Crystal record: NbPtCu2Ni2 (Imm2)

This crystal was derived from NbPtCu4 (F-43m) by replacing 50% of the Cu by Ni in an ordered pattern.

Method
We optimised the atoms and lattice with plane-wave r2SCAN in VASP, keeping the symmetry. For comparison we relaxed it with the machine-learned potential SevenNet-0.

Computing times, on virtual CPUs of a shared Intel Xeon server
Method | k-points | One run
r2SCAN (VASP) | 10×10×10 | not given
r2SCAN (GPAW) | 10×10×10 | 4.9 min on 8 CPUs
r2SCAN+rVV10 (VASP) | 10×10×10 | not given
MVS (VASP) | 10×10×10 | not given
SevenNet-0 | n/a | under 1 s on 1 CPU
One run is the wall time to compute the 6-atom cell from scratch, at fixed geometry with those k-points, plus any analysis of its bands, orbitals and charges, which differs between methods.

The properties listed below are for a state with no moment on Ni. The density of states is a broadened average over interpolated bands, and can be 20% or more from the value at the Fermi level itself.

Structure
Orthorhombic, Imm2 (No. 44), with a = 4.720 Å, b = 4.763 Å, c = 6.670 Å
Ni 4d (0, 0.251, 0.627)
Cu 4c (0.249, 0, 0.377)
Nb 2a (0, 0, 0.995)
Pt 2b (0, 1/2, 0.248)

Properties
Formation energy (eV/atom): r2SCAN gives −0.274, SevenNet-0 gives −0.260
Volume per atom (Å³): r2SCAN gives 12.50, SevenNet-0 gives 12.81
Density of states within 0.4 eV of E_F (states/eV per atom): r2SCAN gives 0.57

It has no band gap in r2SCAN.

Stability
At 0 K, SevenNet-0 finds a vibration that is very soft or unstable.